Cubic La2CrNiO6 from first principles

La2CrNiO6 was derived from La2MnNiO6 (Fm-3m) by replacing Mn by Cr.

The geometry is from r2SCAN (VASP, 520 eV cutoff) under symmetry constraints. Values from PBEsol (VASP) and the machine-learned potential MACE-MPA-0 follow a separate relaxation.

Computing times, on virtual CPUs of a shared Intel Xeon server
Method | k-points | One run
r2SCAN (VASP) | 7×7×7 | 5.1 min on 4 CPUs
PBEsol (VASP) | 7×7×7 | 2.2 min on 2 CPUs
r2SCAN+rVV10 (VASP) | 7×7×7 | 11 min on 2 CPUs
MACE-MPA-0 | n/a | under 1 s on 1 CPU
One run is the wall time to compute the 10-atom cell from scratch, at fixed geometry with those k-points, plus any analysis of its bands, orbitals and charges, which differs between methods.

A machine-learned potential finds that this structure, once disturbed, distorts and gains at least 65 meV per atom. r2SCAN tends to overstate a metal's moments. r2SCAN often misses the gap of magnetic compounds like this one. Bulk La2CrNiO6 was computed with parallel spins. At its relaxed geometry under PBEsol, one antiparallel start ends about 95 meV per magnetic atom higher, and no other order was tried. A review of the runs doubts the spin moment per atom and band gap from LDA (CP2K), as the run may have ended in a false, metastable or unconverged electronic or spin state.

The crystal is cubic (Fm-3m). Its primitive cell in POSCAR format:
La2CrNiO6
1.0
0 3.8573 3.8573
3.8573 0 3.8573
3.8573 3.8573 0
O Cr Ni La
6 1 1 2
Direct
0.7471 0.7471 0.2529
0.2529 0.7471 0.2529
0.7471 0.2529 0.2529
0.2529 0.2529 0.7471
0.7471 0.2529 0.7471
0.2529 0.7471 0.7471
0.5 0.5 0.5
0 0 0
0.25 0.25 0.25
0.75 0.75 0.75

At 0 K, MACE-MPA-0 finds it unstable, with imaginary vibration at the zone centre (down to 218i cm⁻¹).

Method | Formation energy (eV/atom) | Spin moment per atom (μB) | Volume per atom (Å³) | Bulk modulus (GPa)
r2SCAN | −2.819 | 0.40 | 11.48 | n/a
PBEsol | −2.550 | 0.40 | 11.19 | n/a
MACE-MPA-0 | n/a | n/a | 11.88 | 191

It has no band gap in r2SCAN. Local-orbital LDA in the program CP2K disagrees on the spin moment per atom, giving 0.00 μB. r2SCAN in the program GPAW has no result, as it didn't converge within the allowed steps.